Relaxed structures: PdPt2Ni

A uniaxial stress strained PdPt2Ni along [010]. Positive strain is tensile. Indices refer to the conventional cell of the ordered crystal (Pmmm). On the tetragonal axes of the simpler crystal in which Pd and Ni aren't told apart, [010] is of the type <001>. The atoms and the rest of the lattice relaxed, so that the only stress is the imposed one.

PdPt2Ni (Pmmm), -1.2% uniaxial strain along [010], spin-polarized, relaxed in PBE (Quantum ESPRESSO):
{"group": "Pmmm", "cell": {"a": 2.757, "b": 3.762, "c": 5.571}, "sites": [["Ni", "1c", 0, 0, 0.5], ["Pd", "1a", 0, 0, 0], ["Pt", "2t", 0.5, 0.5, 0.2616]]}

PdPt2Ni (Pmmm), -2.4% uniaxial strain along [010], spin-polarized, relaxed in PBE (Quantum ESPRESSO):
{"group": "Pmmm", "cell": {"a": 2.765, "b": 3.716, "c": 5.611}, "sites": [["Ni", "1c", 0, 0, 0.5], ["Pd", "1a", 0, 0, 0], ["Pt", "2t", 0.5, 0.5, 0.2626]]}

PdPt2Ni (Pmmm), -3.6% uniaxial strain along [010], spin-polarized, relaxed in PBE (Quantum ESPRESSO):
{"group": "Pmmm", "cell": {"a": 2.773, "b": 3.67, "c": 5.659}, "sites": [["Ni", "1c", 0, 0, 0.5], ["Pd", "1a", 0, 0, 0], ["Pt", "2t", 0.5, 0.5, 0.2639]]}

PdPt2Ni (Pmmm), -3.6% uniaxial strain along [010], other dimensions held, spin-polarized, relaxed in PBE (Quantum ESPRESSO):
{"group": "Pmmm", "cell": {"a": 2.748, "b": 3.67, "c": 5.534}, "sites": [["Ni", "1c", 0, 0, 0.5], ["Pd", "1a", 0, 0, 0], ["Pt", "2t", 0.5, 0.5, 0.262]]}
